Relaxed structures: Ca2ScMoO6

In Ca2ScMoO6, every Ca atom was replaced by Mg or Ba. Each began in the structure of Ca2ScMoO6, and the atoms and the lattice relaxed within its symmetry.

Ca2ScMoO6 (C2/m), spin-polarized, relaxed in MS-PBEl (VASP) (doubtful):
{"group": "C2/m", "cell": {"a": 9.622, "b": 5.678, "c": 5.63, "beta": 125.46}, "sites": [["Ca", "4i", 0.2491, 0, 0.7256], ["Mo", "2d", 0, 0.5, 0.5], ["O", "4i", 0.2355, 0.5, 0.8344], ["O", "8j", 0.0554, 0.2548, 0.3116], ["Sc", "2a", 0, 0, 0]]}

Mg2ScMoO6 (C2/m), spin-polarized, relaxed in PBEsol (VASP):
{"group": "C2/m", "cell": {"a": 9.206, "b": 5.553, "c": 5.156, "beta": 123.98}, "sites": [["Mg", "4i", 0.249, 0.5, 0.3018], ["Mo", "2d", 0, 0.5, 0.5], ["O", "4i", 0.2328, 0.5, 0.8943], ["O", "8j", 0.0838, 0.2539, 0.3413], ["Sc", "2a", 0, 0, 0]]}

Ba2ScMoO6 (Fm-3m), relaxed in PBEsol (VASP):
{"group": "Fm-3m", "cell": {"a": 8.126}, "sites": [["Ba", "8c", 0.25, 0.25, 0.25], ["Mo", "4b", 0, 0, 0.5], ["O", "24e", 0, 0, 0.2586], ["Sc", "4a", 0, 0, 0]]}

Ba2ScMoO6 (Fm-3m), relaxed in MS-PBEl (VASP):
{"group": "Fm-3m", "cell": {"a": 8.234}, "sites": [["Ba", "8c", 0.25, 0.25, 0.25], ["Mo", "4b", 0, 0, 0.5], ["O", "24e", 0, 0, 0.2594], ["Sc", "4a", 0, 0, 0]]}

Ba2ScMoO6 (C2/m), held on the lattice of Ca2ScMoO6, relaxed in PBEsol (VASP):
{"group": "C2/m", "cell": {"a": 9.494, "b": 5.563, "c": 5.543, "beta": 125.11}, "sites": [["Ba", "4i", 0.25, 0, 0.7501], ["Mo", "2d", 0, 0.5, 0.5], ["O", "4i", 0.244, 0.5, 0.7435], ["O", "8j", 0.0002, 0.2566, 0.2565], ["Sc", "2a", 0, 0, 0]]}
